Crystal record: Ga3Al3N4P2 (Cm)

The starting structure is that of AlN (P6_3mc), with 1/3 of the N replaced by P and 1/2 of the Al replaced by Ga in one ordered arrangement.

How was it computed?
PBEsol: plane-wave DFT (VASP), gave the structure
PET-MAD-S 1.6: machine-learned potential, relaxed for itself

Computing times, on virtual CPUs of a shared server
Method | k-points | One run
PBEsol (VASP) | 10×10×4 | 3.1 min on 6 CPUs
PET-MAD-S 1.6 | n/a | under 1 s on 1 CPU
One run is the wall time to compute the 12-atom cell from scratch, at fixed geometry with those k-points, plus any analysis of its bands, orbitals and charges, which differs between methods.

The density of states is a broadened average over interpolated bands, and can be 20% or more from the value at the Fermi level itself. The orbitals' densities at the program's own Fermi level add up to more than the PBEsol density of states. Two such values in three are over 10% too low, and some by half. The formation energy's elemental references include orthorhombic P.

Where are the atoms?
The crystal is monoclinic (Cm). Its primitive cell in POSCAR format:
Ga3Al3N4P2
1.0
0.8891 -3.2442 0
5.4735 3.244 -0.0008
-2.1384 -0.586 7.8218
N Al P Ga
4 3 2 3
Direct
0.4005 0.801 0.9538
0.6882 0.3763 0.0088
0.0673 0.1347 0.2313
0.3505 0.701 0.2929
0.2759 0.5517 0.0588
0.8887 0.7775 0.831
0.5553 0.1106 0.1072
0.7394 0.4789 0.5861
0.0058 0.0116 0.6573
0.9431 0.8862 0.3553
0.6224 0.2448 0.7578
0.2229 0.4459 0.3998

What does the calculation predict?
Method | Formation energy (eV/atom) | Volume per atom (Å³) | Bulk modulus (GPa) | Density of states within 0.4 eV of E_F (states/eV per atom)
PBEsol | −0.699 | 13.45 | n/a | 0.03
PET-MAD-S 1.6 | −0.791 | 13.47 | 148 | n/a

It has no band gap in PBEsol.

What is known of its stability?
At 0 K, PET-MAD-S 1.6 finds no imaginary vibration in a supercell of 24 atoms.